Trigonal BaZnBiH from first principles

BaZnBiH was modelled from SrZnBiH (P3m1) by replacing Sr by Ba.

Method
The geometry is from PBEsol (VASP, 520 eV cutoff) under symmetry constraints. Single-point runs followed with the hybrid HSE06 (VASP). Values from the machine-learned potential PET-OMat-S and r2SCAN (GPAW) follow a separate relaxation.

Computing times, on virtual CPUs of a shared Intel Xeon server
Method | k-points | One run
PBEsol (VASP) | 10×10×8 | not given
r2SCAN (GPAW) | 10×10×8 | 82 s on 4 CPUs
HSE06 (VASP) | 10×10×8 | not given
HSEsol (VASP) | 6×6×5 | not given
RPA@r2SCAN (VASP) | n/a | not given
PET-OMat-S | n/a | under 1 s on 1 CPU
One run is the wall time to compute the 4-atom cell from scratch, at fixed geometry with those k-points, plus any analysis of its bands, orbitals and charges, which differs between methods. HSE06 (VASP) takes its exact exchange from every second k-point along each axis. The RPA's time for a cell covers about twenty starts of its program, on the primitive cell and several k-meshes, which count as one run.

Spin-orbit coupling is left out of the properties listed below, though the crystal holds Bi.

Properties
Property | Method and value
Band gap (eV) | PBEsol gives 0.41, HSE06 gives 1.14, r2SCAN gives 0.70
Formation energy (eV/atom) | PBEsol gives −0.609, PET-OMat-S gives −0.550
Volume per atom (Å³) | PBEsol gives 23.60, PET-OMat-S gives 25.29, r2SCAN gives 24.77
Bulk modulus (GPa) | PBEsol gives 42, PET-OMat-S gives 35, r2SCAN gives 41
Shear modulus (GPa) | PBEsol gives 29, PET-OMat-S gives 23, r2SCAN gives 29
Debye temperature from elasticity (K) | PBEsol gives 231, PET-OMat-S gives 208, r2SCAN gives 231

In PBEsol the gap is direct; the valence edge is mainly Bi p; the conduction edge is mainly Zn s and Bi s.

Stability
At 0 K, PBEsol finds no imaginary vibration at the zone centre. The RPA's numerical error is about 5 meV per atom in a crystal with a clear gap and 15 in one without, or at times three times that, so it doesn't resolve smaller differences. In RPA@r2SCAN (VASP), at the PBEsol geometry and so with some strain energy, this crystal's formation energy from the elements is −0.695 eV/atom.

Structure
data_BaZnBiH
_symmetry_space_group_name_H-M 'P3m1'
_symmetry_Int_Tables_number 156
_cell_length_a 4.606
_cell_length_b 4.606
_cell_length_c 5.138
_cell_angle_alpha 90
_cell_angle_beta 90
_cell_angle_gamma 120
loop_
_atom_site_label
_atom_site_fract_x
_atom_site_fract_y
_atom_site_fract_z
H1 0.3333 0.6667 0.0649
Zn1 0.3333 0.6667 0.3958
Ba1 0 0 0.9926
Bi1 0.6667 0.3333 0.5312

Ba has 3 H at 2.68 Å.